Relaxed structures: KLaHf2O6

Hydrostatic pressure was applied to KLaHf2O6. The atoms and the lattice relaxed at each pressure.

KLaHf2O6 (Amm2), at 2 GPa, relaxed in PBEsol (VASP):
{"group": "Amm2", "cell": {"a": 8.195, "b": 5.724, "c": 5.742}, "sites": [["Hf", "4c", 0.2529, 0, 0.5032], ["K", "2b", 0.5, 0, 0.0034], ["La", "2a", 0, 0, 0.9787], ["O", "2a", 0, 0, 0.523], ["O", "2b", 0.5, 0, 0.508], ["O", "8f", 0.2184, 0.2475, 0.7596]]}

KLaHf2O6 (Amm2), at 4 GPa, relaxed in PBEsol (VASP):
{"group": "Amm2", "cell": {"a": 8.171, "b": 5.702, "c": 5.714}, "sites": [["Hf", "4c", 0.253, 0, 0.5037], ["K", "2b", 0.5, 0, 0.0042], ["La", "2a", 0, 0, 0.9849], ["O", "2a", 0, 0, 0.5199], ["O", "2b", 0.5, 0, 0.508], ["O", "8f", 0.2181, 0.2484, 0.7583]]}

KLaHf2O6 (Amm2), at 8 GPa, relaxed in PBEsol (VASP):
{"group": "Amm2", "cell": {"a": 8.128, "b": 5.663, "c": 5.664}, "sites": [["Hf", "4c", 0.2534, 0, 0.5051], ["K", "2b", 0.5, 0, 0.0054], ["La", "2a", 0, 0, 0.9994], ["O", "2a", 0, 0, 0.5107], ["O", "2b", 0.5, 0, 0.507], ["O", "8f", 0.2175, 0.2498, 0.7562]]}
